Relaxed structures: InGaSe2

Sheets with different numbers of layers were taken from layered InGaSe2, stacked as in the bulk. Each sheet stands free in vacuum, and its atoms and in-plane lattice relaxed.

A sheet of InGaSe2 (C2/m), 1 layer, relaxed in PBE+D3(BJ):
8
Lattice="3.9095 0 0 0 10.521 0 0 0 16.2117" pbc="T T F"
Se 1.955 1.562 6.361
Se 0 6.751 6.517
In 0 0.45 7.768
Ga 1.955 5.853 7.814
In 1.955 3.313 8.444
Ga 0 8.431 8.398
Se 1.955 7.534 9.695
Se 0 2.202 9.85

A sheet of InGaSe2 (C2/m), 2 layers, relaxed in PBE+D3(BJ):
16
Lattice="3.9281 0 0 0 10.7737 0 0 0 20.6406" pbc="T T F"
Se 1.964 1.641 6.2
Se 0 6.907 6.364
In 0 0.485 7.571
Ga 1.964 6.023 7.675
Ga 0 8.691 8.135
In 1.964 3.452 8.233
Se 1.964 7.811 9.432
Se 0 2.284 9.596
Se 0 5.423 11.044
Se 1.964 10.67 11.209
In 1.964 4.255 12.407
Ga 0 9.79 12.505
Ga 1.964 1.684 12.966
In 0 7.222 13.07
Se 0 0.8 14.276
Se 1.964 6.066 14.441

A sheet of InGaSe2 (C2/m), 3 layers, relaxed in PBE+D3(BJ):
24
Lattice="3.9402 0 0 0 10.8981 0 0 0 25.0694" pbc="T T F"
Se 1.97 1.641 6.164
Se 0 7.01 6.329
In 0 0.496 7.548
Ga 1.97 6.107 7.627
In 1.97 3.511 8.142
Ga 0 8.807 8.088
Se 1.97 7.913 9.374
Se 0 2.355 9.518
Se 0 5.491 10.881
Se 1.97 10.821 11.036
In 1.97 4.325 12.245
Ga 0 9.941 12.333
Ga 1.97 1.753 12.736
In 0 7.369 12.825
Se 0 0.873 14.033
Se 1.97 6.203 14.188
Se 1.97 9.339 15.552
Se 0 3.781 15.696
In 0 8.183 16.927
Ga 1.97 2.887 16.981
Ga 0 5.587 17.443
In 1.97 0.3 17.521
Se 1.97 4.684 18.74
Se 0 10.053 18.905

A sheet of InGaSe2 (C2/m), 4 layers, relaxed in PBE+D3(BJ):
32
Lattice="3.9453 0 0 0 10.9607 0 0 0 29.4982" pbc="T T F"
Se 1.973 1.659 6.138
Se 0 7.076 6.308
In 0 0.519 7.527
Ga 1.973 6.165 7.6
In 1.973 3.556 8.093
Ga 0 8.883 8.059
Se 1.973 7.981 9.341
Se 0 2.402 9.473
Se 0 5.531 10.809
Se 1.973 10.911 10.96
In 1.973 4.37 12.182
Ga 0 10.022 12.253
Ga 1.973 1.788 12.655
In 0 7.439 12.72
Se 0 0.898 13.947
Se 1.973 6.277 14.093
Se 1.973 9.405 15.405
Se 0 3.822 15.551
Ga 1.973 2.933 16.843
In 0 8.243 16.778
Ga 0 5.66 17.246
In 1.973 0.351 17.316
Se 1.973 4.77 18.538
Se 0 10.151 18.689
Se 0 2.319 20.025
Se 1.973 7.701 20.157
In 1.973 1.165 21.405
Ga 0 6.799 21.439
Ga 1.973 9.516 21.899
In 0 4.202 21.971
Se 0 8.605 23.191
Se 1.973 3.062 23.36
